Relaxed structures from a DFT study of Al on Ga's site in GaSb (F-43m); neutral

They can include metastable forms, forms that only their symmetry keeps from distorting, and reference structures, such as a clean host or a free molecule. Many lattices were held, and may come from another functional.

A supercell with the defect (1 Al, 31 Ga and 32 Sb atoms), relaxed in r2SCAN:
64
Lattice="0 12.2716 0 -12.2716 0 0 0 0 12.2716" pbc="T T T"
Ga -6.136 0 0.001
Al -0.001 0 -0.001
Ga -9.2 3.071 0.001
Ga -3.073 3.072 -0.001
Ga -6.137 6.135 0.001
Ga 0 6.135 0
Ga -9.2 9.2 -0.001
Ga -3.072 9.2 0.001
Sb -10.731 1.543 1.541
Sb -4.601 1.534 1.534
Sb -7.668 4.604 1.534
Sb -1.534 4.602 1.533
Sb -10.737 7.67 1.534
Sb -4.603 7.669 1.534
Sb -7.67 10.739 1.534
Sb -1.541 10.731 1.54
Ga -9.201 0.002 3.071
Ga -6.136 3.067 3.069
Ga 0 3.072 3.072
Ga -9.204 6.136 3.069
Ga -3.068 6.135 3.068
Ga -6.137 9.204 3.068
Ga -0.002 9.2 3.071
Ga -3.072 12.27 3.071
Sb -7.668 1.535 4.603
Sb -1.533 1.534 4.601
Sb -10.737 4.604 4.603
Sb -4.601 4.602 4.601
Sb -7.669 7.67 4.602
Sb -1.533 7.669 4.603
Sb -10.737 10.738 4.601
Sb -4.603 10.738 4.603
Ga -6.136 -0.001 6.136
Ga 0 -0.001 6.136
Ga -9.205 3.067 6.137
Ga -3.068 3.067 6.135
Ga -6.136 6.135 6.137
Ga 0 6.135 6.136
Ga -9.205 9.203 6.135
Ga -3.068 9.203 6.136
Sb -10.737 1.534 7.67
Sb -4.603 1.535 7.668
Sb -7.669 4.602 7.669
Sb -1.534 4.604 7.668
Sb -10.737 7.669 7.668
Sb -4.601 7.67 7.67
Sb -7.668 10.737 7.668
Sb -1.534 10.738 7.669
Ga -3.072 0.001 9.2
Ga -6.137 3.067 9.205
Ga -0.002 3.071 9.2
Ga -9.204 6.135 9.204
Ga -3.067 6.136 9.204
Ga -6.136 9.204 9.205
Ga 0.001 9.2 9.2
Ga -9.2 12.27 9.2
Sb -7.669 1.534 10.738
Sb -1.542 1.543 10.729
Sb -10.737 4.602 10.737
Sb -4.603 4.605 10.737
Sb -7.668 7.669 10.737
Sb -1.533 7.671 10.737
Sb -10.729 10.731 10.73
Sb -4.601 10.739 10.737

A supercell with the defect (1 Al, 107 Ga and 108 Sb atoms), relaxed in r2SCAN:
216
Lattice="0 18.4074 0 -18.4074 0 0 0 0 18.4074" pbc="T T T"
Ga -12.271 0.001 0
Ga -6.136 0.001 -0.001
Al 0 0.001 -0.001
Ga -15.336 3.071 0.002
Ga -9.204 3.069 -0.001
Ga -3.073 3.073 0
Ga -12.27 6.138 0
Ga -6.138 6.138 0
Ga 0.001 6.136 -0.001
Ga -15.338 9.204 -0.001
Ga -9.203 9.204 -0.001
Ga -3.067 9.204 -0.001
Ga -12.27 12.27 -0.001
Ga -6.137 12.27 -0.001
Ga 0.001 12.272 -0.001
Ga -15.335 15.335 -0.001
Ga -9.203 15.34 -0.001
Ga -3.072 15.335 0.001
Sb -16.867 1.541 1.544
Sb -10.738 1.534 1.535
Sb -4.603 1.533 1.535
Sb -13.804 4.604 1.535
Sb -7.67 4.602 1.535
Sb -1.534 4.602 1.534
Sb -16.873 7.67 1.534
Sb -10.737 7.67 1.534
Sb -4.602 7.67 1.534
Sb -13.806 10.737 1.534
Sb -7.671 10.737 1.535
Sb -1.534 10.737 1.534
Sb -16.874 13.805 1.534
Sb -10.738 13.805 1.534
Sb -4.605 13.803 1.534
Sb -13.806 16.873 1.534
Sb -7.67 16.873 1.534
Sb -1.542 16.866 1.541
Ga -15.336 0.001 3.072
Ga -9.203 0.001 3.068
Ga -3.072 -0.001 3.072
Ga -12.271 3.069 3.068
Ga -6.136 3.069 3.068
Ga 0 3.073 3.073
Ga -15.339 6.137 3.068
Ga -9.203 6.137 3.067
Ga -3.067 6.137 3.067
Ga -12.271 9.204 3.068
Ga -6.135 9.204 3.067
Ga 0.001 9.204 3.067
Ga -15.339 12.272 3.067
Ga -9.204 12.272 3.067
Ga -3.068 12.271 3.067
Ga -12.271 15.34 3.067
Ga -6.136 15.34 3.067
Ga -0.002 15.336 3.071
Sb -13.804 1.534 4.605
Sb -7.67 1.534 4.603
Sb -1.535 1.533 4.603
Sb -16.874 4.604 4.605
Sb -10.738 4.602 4.602
Sb -4.602 4.602 4.602
Sb -13.805 7.67 4.602
Sb -7.67 7.67 4.602
Sb -1.534 7.67 4.602
Sb -16.873 10.737 4.602
Sb -10.738 10.738 4.602
Sb -4.602 10.737 4.602
Sb -13.806 13.805 4.602
Sb -7.67 13.805 4.602
Sb -1.535 13.803 4.604
Sb -16.874 16.873 4.602
Sb -10.738 16.873 4.602
Sb -4.605 16.873 4.605
Ga -12.27 0.001 6.137
Ga -6.137 0.001 6.137
Ga 0.001 0.001 6.136
Ga -15.339 3.069 6.136
Ga -9.203 3.069 6.136
Ga -3.068 3.069 6.136
Ga -12.271 6.137 6.136
Ga -6.135 6.137 6.135
Ga 0 6.138 6.137
Ga -15.339 9.204 6.135
Ga -9.203 9.205 6.135
Ga -3.067 9.204 6.135
Ga -12.271 12.272 6.135
Ga -6.135 12.272 6.135
Ga 0 12.27 6.137
Ga -15.339 15.34 6.135
Ga -9.203 15.34 6.135
Ga -3.068 15.34 6.136
Sb -16.873 1.534 7.67
Sb -10.738 1.534 7.671
Sb -4.602 1.534 7.67
Sb -13.806 4.602 7.671
Sb -7.67 4.602 7.67
Sb -1.534 4.602 7.67
Sb -16.873 7.67 7.671
Sb -10.737 7.67 7.67
Sb -4.602 7.67 7.67
Sb -13.805 10.737 7.67
Sb -7.67 10.738 7.67
Sb -1.534 10.737 7.671
Sb -16.873 13.805 7.67
Sb -10.738 13.805 7.67
Sb -4.602 13.805 7.67
Sb -13.806 16.873 7.67
Sb -7.671 16.873 7.671
Sb -1.534 16.873 7.67
Ga -15.339 0.001 9.203
Ga -9.203 0.001 9.203
Ga -3.068 0.001 9.203
Ga -12.272 3.069 9.204
Ga -6.135 3.069 9.203
Ga 0.001 3.069 9.203
Ga -15.339 6.136 9.204
Ga -9.203 6.137 9.203
Ga -3.068 6.137 9.203
Ga -12.271 9.204 9.203
Ga -6.135 9.204 9.203
Ga 0.001 9.204 9.203
Ga -15.339 12.272 9.203
Ga -9.203 12.272 9.203
Ga -3.067 12.272 9.203
Ga -12.271 15.34 9.203
Ga -6.135 15.34 9.203
Ga 0.001 15.34 9.203
Sb -13.806 1.534 10.738
Sb -7.671 1.534 10.738
Sb -1.534 1.533 10.738
Sb -16.873 4.602 10.738
Sb -10.738 4.602 10.738
Sb -4.602 4.602 10.738
Sb -13.805 7.669 10.738
Sb -7.67 7.67 10.738
Sb -1.534 7.67 10.737
Sb -16.873 10.736 10.737
Sb -10.737 10.737 10.738
Sb -4.602 10.738 10.738
Sb -13.805 13.805 10.738
Sb -7.67 13.805 10.738
Sb -1.534 13.805 10.738
Sb -16.873 16.873 10.738
Sb -10.737 16.873 10.737
Sb -4.602 16.873 10.738
Ga -12.27 0 12.27
Ga -6.137 0 12.269
Ga 0 -0.001 12.271
Ga -15.34 3.067 12.272
Ga -9.204 3.069 12.271
Ga -3.067 3.068 12.271
Ga -12.271 6.135 12.272
Ga -6.135 6.136 12.271
Ga 0 6.137 12.27
Ga -15.339 9.203 12.271
Ga -9.203 9.204 12.271
Ga -3.068 9.204 12.271
Ga -12.271 12.272 12.271
Ga -6.135 12.272 12.271
Ga 0 12.27 12.269
Ga -15.339 15.339 12.271
Ga -9.204 15.34 12.271
Ga -3.067 15.34 12.271
Sb -16.875 1.533 13.807
Sb -10.738 1.534 13.806
Sb -4.605 1.533 13.804
Sb -13.806 4.601 13.806
Sb -7.67 4.602 13.806
Sb -1.535 4.604 13.804
Sb -16.874 7.669 13.806
Sb -10.738 7.669 13.806
Sb -4.602 7.669 13.806
Sb -13.805 10.737 13.805
Sb -7.67 10.737 13.806
Sb -1.534 10.737 13.806
Sb -16.873 13.802 13.804
Sb -10.738 13.805 13.806
Sb -4.602 13.805 13.806
Sb -13.803 16.873 13.804
Sb -7.671 16.873 13.806
Sb -1.534 16.873 13.806
Ga -9.204 0.001 15.338
Ga -3.072 0 15.335
Ga -12.273 3.068 15.34
Ga -6.136 3.069 15.339
Ga -0.002 3.071 15.336
Ga -15.34 6.135 15.339
Ga -9.204 6.136 15.339
Ga -3.067 6.137 15.339
Ga -12.271 9.204 15.339
Ga -6.135 9.204 15.339
Ga 0.001 9.204 15.338
Ga -15.339 12.271 15.339
Ga -9.203 12.272 15.338
Ga -3.068 12.272 15.339
Ga -12.271 15.34 15.339
Ga -6.136 15.34 15.339
Ga 0 15.335 15.335
Ga -15.336 18.405 15.336
Sb -13.807 1.533 16.875
Sb -7.67 1.534 16.874
Sb -1.544 1.541 16.867
Sb -16.874 4.6 16.874
Sb -10.738 4.602 16.874
Sb -4.605 4.604 16.874
Sb -13.806 7.669 16.873
Sb -7.671 7.67 16.873
Sb -1.534 7.67 16.874
Sb -16.873 10.737 16.874
Sb -10.737 10.736 16.873
Sb -4.602 10.737 16.874
Sb -13.804 13.802 16.873
Sb -7.67 13.805 16.874
Sb -1.535 13.805 16.874
Sb -16.867 16.863 16.867
Sb -10.738 16.874 16.874
Sb -4.603 16.873 16.874

A supercell with the defect (1 Al, 31 Ga and 32 Sb atoms), relaxed in HSE06 with r2SCAN's correction to the forces for the k-mesh:
64
Lattice="0 12.2056 0 -12.2056 0 0 0 0 12.2056" pbc="T T T"
Ga -6.103 0 0
Al -0.002 0 0
Ga -9.152 3.054 0.001
Ga -3.055 3.055 -0.001
Ga -6.103 6.102 0
Ga 0 6.103 0
Ga -9.151 9.151 -0.001
Ga -3.055 9.151 0.001
Sb -10.673 1.532 1.533
Sb -4.577 1.526 1.525
Sb -7.627 4.579 1.525
Sb -1.525 4.577 1.525
Sb -10.68 7.629 1.525
Sb -4.578 7.627 1.526
Sb -7.628 10.68 1.525
Sb -1.533 10.673 1.533
Ga -9.151 0 3.055
Ga -3.055 -0.001 3.055
Ga -6.103 3.051 3.051
Ga 0.001 3.054 3.055
Ga -9.154 6.103 3.051
Ga -3.051 6.102 3.052
Ga -6.103 9.154 3.051
Ga -0.001 9.151 3.055
Sb -7.627 1.526 4.578
Sb -1.526 1.526 4.577
Sb -10.679 4.579 4.578
Sb -4.577 4.578 4.577
Sb -7.629 7.629 4.577
Sb -1.525 7.627 4.579
Sb -10.68 10.681 4.577
Sb -4.578 10.68 4.578
Ga -6.103 0 6.103
Ga 0 0 6.103
Ga -9.154 3.051 6.103
Ga -3.052 3.052 6.103
Ga -6.103 6.103 6.102
Ga 0.001 6.103 6.103
Ga -9.154 9.154 6.103
Ga -3.051 9.154 6.103
Sb -10.68 1.526 7.628
Sb -4.578 1.526 7.627
Sb -7.628 4.578 7.628
Sb -1.525 4.579 7.627
Sb -10.679 7.628 7.627
Sb -4.577 7.629 7.628
Sb -7.627 10.681 7.627
Sb -1.525 10.681 7.629
Ga -9.152 -0.001 9.152
Ga -3.055 0.001 9.151
Ga -6.104 3.051 9.154
Ga -0.001 3.055 9.151
Ga -9.154 6.102 9.155
Ga -3.052 6.103 9.154
Ga -6.103 9.154 9.154
Ga 0 9.151 9.151
Sb -7.629 1.526 10.68
Sb -1.533 1.534 10.672
Sb -10.68 4.577 10.68
Sb -4.578 4.579 10.679
Sb -7.627 7.628 10.68
Sb -1.526 7.629 10.68
Sb -10.673 10.673 10.673
Sb -4.577 10.68 10.68

A supercell with the defect (1 Al, 31 Ga and 32 Sb atoms), relaxed in PBEsol with r2SCAN's correction to the forces for the k-mesh:
64
Lattice="0 12.2541 0 -12.2541 0 0 0 0 12.2541" pbc="T T T"
Ga -6.127 0 0
Al -0.002 0 -0.001
Ga -9.189 3.066 0.001
Ga -3.067 3.067 0
Ga -6.127 6.127 0
Ga -0.001 6.127 0
Ga -9.187 9.187 0
Ga -3.067 9.187 0.001
Sb -10.717 1.538 1.538
Sb -4.595 1.532 1.531
Sb -7.657 4.597 1.531
Sb -1.531 4.596 1.531
Sb -10.722 7.659 1.531
Sb -4.596 7.657 1.532
Sb -7.658 10.723 1.532
Sb -1.538 10.716 1.538
Ga -9.188 0 3.067
Ga -3.067 -0.001 3.067
Ga -6.127 3.063 3.063
Ga 0 3.066 3.067
Ga -9.191 6.127 3.063
Ga -3.063 6.126 3.064
Ga -6.127 9.19 3.064
Ga -0.001 9.187 3.067
Sb -7.657 1.532 4.596
Sb -1.532 1.532 4.595
Sb -10.722 4.597 4.596
Sb -4.595 4.596 4.595
Sb -7.659 7.66 4.595
Sb -1.531 7.658 4.597
Sb -10.722 10.723 4.595
Sb -4.596 10.722 4.597
Ga -6.127 0 6.127
Ga 0 0.001 6.127
Ga -9.19 3.063 6.127
Ga -3.064 3.064 6.127
Ga -6.127 6.127 6.126
Ga 0.001 6.127 6.127
Ga -9.191 9.191 6.127
Ga -3.063 9.191 6.128
Sb -10.722 1.532 7.659
Sb -4.596 1.532 7.657
Sb -7.658 4.596 7.658
Sb -1.531 4.598 7.657
Sb -10.722 7.658 7.658
Sb -4.595 7.659 7.658
Sb -7.657 10.723 7.657
Sb -1.531 10.723 7.659
Ga -9.188 -0.001 9.188
Ga -3.067 0 9.188
Ga -6.128 3.063 9.191
Ga -0.001 3.067 9.187
Ga -9.191 6.127 9.191
Ga -3.064 6.127 9.19
Ga -6.127 9.19 9.19
Ga 0 9.187 9.188
Sb -7.659 1.532 10.722
Sb -1.539 1.54 10.715
Sb -10.722 4.596 10.722
Sb -4.596 4.597 10.722
Sb -7.657 7.658 10.722
Sb -1.532 7.659 10.722
Sb -10.715 10.715 10.716
Sb -4.595 10.722 10.722
